Relaxed structures: Ti2RuZn

In Ti2RuZn, a fraction x of the Ru atoms was replaced by Cu. Every composition used one cell of 12 atoms with 3 of these sites, and the atoms and the lattice relaxed.

Ti2RuZn (P4/mmm), relaxed in rMS-RPBEl (VASP):
{"group": "P4/mmm", "cell": {"a": 3.094, "c": 6.258}, "sites": [["Ru", "1c", 0.5, 0.5, 0], ["Ti", "2g", 0, 0, 0.2418], ["Zn", "1d", 0.5, 0.5, 0.5]]}

Ti6CuRu2Zn3 (Cmmm), relaxed in PBEsol (our DFT code):
{"group": "Cmmm", "cell": {"a": 4.323, "b": 12.973, "c": 6.215}, "sites": [["Cu", "2b", 0, 0.5, 0], ["Ru", "4i", 0, 0.1637, 0], ["Ti", "4k", 0, 0, 0.242], ["Ti", "8n", 0, 0.3321, 0.2401], ["Zn", "2c", 0, 0.5, 0.5], ["Zn", "4j", 0, 0.1658, 0.5]]}

Ti6CuRu2Zn3 (Cmmm), relaxed in r2SCAN+rVV10 (our DFT code):
{"group": "Cmmm", "cell": {"a": 4.346, "b": 13.042, "c": 6.215}, "sites": [["Cu", "2b", 0, 0.5, 0], ["Ru", "4i", 0, 0.1641, 0], ["Ti", "4k", 0, 0, 0.2425], ["Ti", "8n", 0, 0.3324, 0.2411], ["Zn", "2c", 0, 0.5, 0.5], ["Zn", "4j", 0, 0.1657, 0.5]]}

Ti6CuRu2Zn3 (Cmmm), relaxed in rMS-RPBEl (VASP):
{"group": "Cmmm", "cell": {"a": 4.376, "b": 13.127, "c": 6.262}, "sites": [["Cu", "2b", 0, 0.5, 0], ["Ru", "4i", 0, 0.1645, 0], ["Ti", "4k", 0, 0, 0.2418], ["Ti", "8n", 0, 0.3325, 0.2402], ["Zn", "2c", 0, 0.5, 0.5], ["Zn", "4j", 0, 0.1661, 0.5]]}

Ti6CuRu2Zn3 (Cmmm), relaxed in HSE06 (our DFT code):
{"group": "Cmmm", "cell": {"a": 4.371, "b": 13.08, "c": 6.229}, "sites": [["Cu", "2b", 0, 0.5, 0], ["Ru", "4i", 0, 0.1655, 0], ["Ti", "4k", 0, 0, 0.24], ["Ti", "8n", 0, 0.3319, 0.2393], ["Zn", "2c", 0, 0.5, 0.5], ["Zn", "4j", 0, 0.1646, 0.5]]}

Ti6CuRu2Zn3 (Cmmm), relaxed in HSEsol (our DFT code):
{"group": "Cmmm", "cell": {"a": 4.331, "b": 12.963, "c": 6.17}, "sites": [["Cu", "2b", 0, 0.5, 0], ["Ru", "4i", 0, 0.1653, 0], ["Ti", "4k", 0, 0, 0.2407], ["Ti", "8n", 0, 0.332, 0.2401], ["Zn", "2c", 0, 0.5, 0.5], ["Zn", "4j", 0, 0.1648, 0.5]]}

Ti6Cu2RuZn3 (Cmmm), relaxed in PBEsol (our DFT code):
{"group": "Cmmm", "cell": {"a": 4.327, "b": 12.951, "c": 6.203}, "sites": [["Cu", "4i", 0, 0.1709, 0], ["Ru", "2b", 0, 0.5, 0], ["Ti", "4k", 0, 0, 0.2409], ["Ti", "8n", 0, 0.3353, 0.2418], ["Zn", "2c", 0, 0.5, 0.5], ["Zn", "4j", 0, 0.1681, 0.5]]}

Ti2CuZn (Cmmm), spin-polarized, relaxed in r2SCAN (our DFT code):
{"group": "Cmmm", "cell": {"a": 4.321, "b": 4.322, "c": 6.401}, "sites": [["Cu", "2b", 0, 0.5, 0], ["Ti", "4k", 0, 0, 0.2385], ["Zn", "2c", 0, 0.5, 0.5]]}

Ti2CuZn (Cmmm), spin-polarized, relaxed in PBEsol (our DFT code):
{"group": "Cmmm", "cell": {"a": 4.329, "b": 4.331, "c": 6.18}, "sites": [["Cu", "2b", 0, 0.5, 0], ["Ti", "4k", 0, 0, 0.2419], ["Zn", "2c", 0, 0.5, 0.5]]}

Ti2CuZn (Cmmm), spin-polarized, relaxed in r2SCAN+rVV10 (our DFT code):
{"group": "Cmmm", "cell": {"a": 4.305, "b": 4.306, "c": 6.381}, "sites": [["Cu", "2b", 0, 0.5, 0], ["Ti", "4k", 0, 0, 0.2387], ["Zn", "2c", 0, 0.5, 0.5]]}

Ti2CuZn (started in Cmmm), spin-polarized, relaxed in HSE06 (our DFT code):
{"group": "P4/mmm", "cell": {"a": 3.065, "c": 6.488}, "sites": [["Cu", "1c", 0.5, 0.5, 0], ["Ti", "2g", 0, 0, 0.2358], ["Zn", "1d", 0.5, 0.5, 0.5]]}
